Relaxed structures: LaCuO3

One point defect at a time was put into LaCuO3: Cu vacancy; La-on-Cu antisite. The perfect cell has 40 atoms. Its lattice was held, and the atoms relaxed.

A neutral Cu vacancy in LaCuO3 (R-3c), 40-atom cell, relaxed in r2SCAN (VASP):
{"group": "R-3", "cell": {"a": 10.992, "c": 13.162}, "sites": [["Cu", "3b", 0, 0, 0.5], ["Cu", "9d", 0, 0.5, 0.5], ["Cu", "9e", 0, 0.5, 0], ["La", "6c", 0, 0, 0.2451], ["La", "18f", 0.0117, 0.5076, 0.7481], ["O", "18f", 0.0009, 0.2265, 0.2516], ["O", "18f", 0.0036, 0.7277, 0.2486], ["O", "18f", 0.0519, 0.8868, 0.4158], ["O", "18f", 0.0726, 0.1773, 0.9134]]}

A neutral Cu vacancy in LaCuO3 (R-3c), 40-atom cell, relaxed in PBEsol (Quantum ESPRESSO):
{"group": "R-3", "cell": {"a": 10.954, "c": 13.049}, "sites": [["Cu", "3b", 0, 0, 0.5], ["Cu", "9d", 0, 0.5, 0.5], ["Cu", "9e", 0, 0.5, 0], ["La", "6c", 0, 0, 0.2457], ["La", "18f", 0.0127, 0.5082, 0.7483], ["O", "18f", 0.0007, 0.2254, 0.2518], ["O", "18f", 0.0038, 0.7266, 0.2482], ["O", "18f", 0.0498, 0.8851, 0.4154], ["O", "18f", 0.0727, 0.1765, 0.9139]]}

A neutral Cu vacancy in LaCuO3 (R-3c), 40-atom cell, relaxed in vdW-DF (SIESTA):
{"group": "R-3", "cell": {"a": 11.345, "c": 13.354}, "sites": [["Cu", "3b", 0, 0, 0.5], ["Cu", "9d", 0, 0.5, 0.5], ["Cu", "9e", 0, 0.5, 0], ["La", "6c", 0, 0, 0.2456], ["La", "18f", 0.0118, 0.5082, 0.7484], ["O", "18f", 0.0034, 0.2202, 0.2495], ["O", "18f", 0.0038, 0.7199, 0.2488], ["O", "18f", 0.0438, 0.8803, 0.4144], ["O", "18f", 0.0678, 0.1785, 0.915]]}

A neutral La-on-Cu antisite in LaCuO3 (R-3c), 40-atom cell, relaxed in r2SCAN (VASP):
{"group": "R-3", "cell": {"a": 10.992, "c": 13.162}, "sites": [["Cu", "3b", 0, 0, 0.5], ["Cu", "9d", 0, 0.5, 0.5], ["Cu", "9e", 0, 0.5, 0], ["La", "3a", 0, 0, 0], ["La", "6c", 0, 0, 0.2556], ["La", "18f", 0.0182, 0.5128, 0.2502], ["O", "18f", 0.0077, 0.2813, 0.7356], ["O", "18f", 0.0123, 0.2247, 0.239], ["O", "18f", 0.0461, 0.1871, 0.9099], ["O", "18f", 0.0727, 0.9071, 0.4166]]}

A neutral La-on-Cu antisite in LaCuO3 (R-3c), 40-atom cell, relaxed in PBEsol (Quantum ESPRESSO):
{"group": "R-3", "cell": {"a": 10.954, "c": 13.049}, "sites": [["Cu", "3b", 0, 0, 0.5], ["Cu", "9d", 0, 0.5, 0.5], ["Cu", "9e", 0, 0.5, 0], ["La", "3a", 0, 0, 0], ["La", "6c", 0, 0, 0.2557], ["La", "18f", 0.0185, 0.5131, 0.2504], ["O", "18f", 0.0084, 0.282, 0.736], ["O", "18f", 0.0129, 0.2244, 0.239], ["O", "18f", 0.0456, 0.1875, 0.9105], ["O", "18f", 0.0724, 0.9069, 0.4164]]}

A neutral La-on-Cu antisite in LaCuO3 (R-3c), 40-atom cell, relaxed in vdW-DF (SIESTA):
{"group": "R-3", "cell": {"a": 11.345, "c": 13.354}, "sites": [["Cu", "3b", 0, 0, 0.5], ["Cu", "9d", 0, 0.5, 0.5], ["Cu", "9e", 0, 0.5, 0], ["La", "3a", 0, 0, 0], ["La", "6c", 0, 0, 0.2576], ["La", "18f", 0.0176, 0.5122, 0.2504], ["O", "18f", 0.0099, 0.2872, 0.7358], ["O", "18f", 0.0138, 0.2204, 0.2394], ["O", "18f", 0.0425, 0.1867, 0.9112], ["O", "18f", 0.0684, 0.9026, 0.4168]]}
